Ca4AuZn (P4/mmm)

The starting structure is a calculated one from the Alexandria database (agm005807676).

How was it computed?
Structure relaxed by r2SCAN in our DFT code. Also run on that structure: the hybrid HSE06 (our DFT code). Relaxed separately: PBEsol (our DFT code) and the machine-learned potential MACE-MPA-0.

Computing times, on virtual CPUs of a shared AMD EPYC server
Method | k-points | One run
r2SCAN (our DFT code) | 10×10×3 | 52 s on 1 CPU
r2SCAN (VASP) | 10×10×3 | not given
PBEsol (our DFT code) | 10×10×3 | 32 s on 1 CPU
mTASK (VASP) | 10×10×3 | not given
r2SCAN+D3(BJ)-ATM (our DFT code) | 10×10×3 | 65 s on 1 CPU
HSE06 (our DFT code) | 10×10×3 | 54 s on 6 CPUs
MACE-MPA-0 | n/a | under 1 s on 1 CPU
One run is the wall time to compute the 6-atom cell from scratch, at fixed geometry with those k-points, plus any analysis of its bands, orbitals and charges, which differs between methods.

HSE06 tends to make a metal's bands too wide and its moments too large, so a GGA is often nearer to measurement. The density of states is a broadened average over interpolated bands, and can be 20% or more from the value at the Fermi level itself.

Where are the atoms?
The crystal is tetragonal (P4/mmm). Its primitive cell in extended XYZ format, in Å:
6
Lattice="3.6773 0 0 0 3.6773 0 0 0 13.273" pbc="T T T"
Ca 0 0 4.856
Ca 0 0 8.417
Ca 1.839 1.839 1.724
Ca 1.839 1.839 11.549
Zn 1.839 1.839 6.636
Au 0 0 0

What does the calculation predict?
Property | Method and value
Formation energy (eV/atom) | r2SCAN gives −0.378, PBEsol gives −0.348, MACE-MPA-0 gives −0.375
Volume per atom (Å³) | r2SCAN gives 29.91, PBEsol gives 28.74, MACE-MPA-0 gives 30.32
Bulk modulus (GPa) | PBEsol gives 29, MACE-MPA-0 gives 26
Density of states at E_F (states/eV per atom) | r2SCAN gives 0.75, HSE06 gives 0.61, PBEsol gives 0.81
Shear modulus (GPa) | PBEsol gives 16, MACE-MPA-0 gives 16
Debye temperature from elasticity (K) | PBEsol gives 213, MACE-MPA-0 gives 217
Highest phonon at Γ (cm⁻¹) | PBEsol gives 187, MACE-MPA-0 gives 170

It has no band gap in r2SCAN. It has none in HSE06 either.

What is known of its stability?
At 0 K, PBEsol finds no imaginary vibration at the zone centre.